Crystal record: AgVTiO4 (Cmcm)

The starting structure is that of CuMnVO4 (Cmcm), with Mn replaced by Ti, and Cu replaced by Ag.

Method
VASP relaxed the atoms and the lattice in PBE+U, with PBE PAW potentials (O, Ti_pv, V_pv, Ag), a 520 eV cutoff, Gaussian smearing of 0.05 eV, U = 3.25 eV on V d and 5×5×4 k-points along the computed cell's own vectors. r2SCAN was run once at that geometry, with no U, from the same starting spins. The spins are collinear and spin–orbit coupling is left out, so no moment has an orbital part. An atom's moment is the part within a sphere round it, so the atoms' moments needn't add up to the cell's. In a test, such moments on V to Ni lay typically 0.2 to 0.4 μB from measured ordered moments. In a test, a search of spin orders like the one below ended with antiparallel spins for three in four known antiferromagnets, and with parallel ones for seven in eight ferromagnets.

Computing times, on virtual CPUs of a shared server
Method | k-points | Work | Runs | Total CPU time
PBE+U (VASP) | 5×5×4 | 1 cell of 14 atoms, relaxed | 7 | 2.8 h
r2SCAN (VASP) | 5×5×4 | 1 cell of 14 atoms, fixed geometry | 1 | 22 min
A total includes any relaxation, mostly from another method's geometry, and further runs for band edges, spin states, other properties or references, whose cells and meshes can differ.

A machine-learned potential finds that the relaxed structure, once disturbed, distorts and gains about 47 meV per atom or more. The PBE+U formation energy is against the pure elements, each relaxed by the same method but with no U on V. It includes the fitted corrections of Wang et al. (2021) that the Materials Project uses: −0.687 eV for each O and −1.700 eV for each V. In a test on known compounds, such values lay typically 0.05 eV per atom from measured enthalpies, and over 0.18 in one case of ten. It doesn't show whether the crystal is stable against other compounds.

Structure
The crystal is orthorhombic (Cmcm). Its 14-atom cell in JSON:
{"lattice_angstrom": [[2.8421, -4.7721, 0.0], [2.8421, 4.7721, 0.0], [0.0, 0.0, 6.3148]], "species": ["O", "O", "O", "O", "O", "O", "O", "O", "Ti", "Ti", "V", "V", "Ag", "Ag"], "fractional": [[0.8024, 0.1976, 0.4621], [0.1976, 0.8024, 0.9621], [0.1976, 0.8024, 0.5379], [0.8024, 0.1976, 0.0379], [0.793, 0.74, 0.25], [0.207, 0.26, 0.75], [0.26, 0.207, 0.25], [0.74, 0.793, 0.75], [0.0, 0.0, 0.0], [0.0, 0.0, 0.5], [0.6622, 0.3378, 0.25], [0.3378, 0.6622, 0.75], [0.3326, 0.6674, 0.25], [0.6674, 0.3326, 0.75]]}

Spin moments in μB, in the same order of atoms:
PBE+U: −0.03 0.03 0.03 −0.03 −0.01 0.01 −0.01 0.01 0.00 0.00 1.82 −1.82 0.00 0.00
r2SCAN: −0.03 0.03 0.03 −0.03 −0.01 0.01 −0.01 0.01 0.00 0.00 1.70 −1.70 0.00 0.00

Results
Net spin moment of the 14-atom cell: PBE+U gives 0.00 μB, r2SCAN gives 0.00 μB
Formation energy: PBE+U gives −2.281 eV/atom
Volume: PBE+U gives 12.24 Å³ per atom

In PBE+U the state given has antiparallel spins that cancel, and a gap at the computed k-points. Its spins started with sizes of 3 μB on V. The crystal was first relaxed from a start with parallel spins, and two other patterns of signs were then tried at that geometry. The lower lay 2 meV per atom of V below the first state, so it was relaxed in its turn and is the one given. The first had parallel spins, with a net moment of 4.00 μB for this cell. So small a difference leaves the true order open. The relaxation kept the symmetry of the atoms and their starting spins. Any distortions of under 0.02 Å were then averaged out.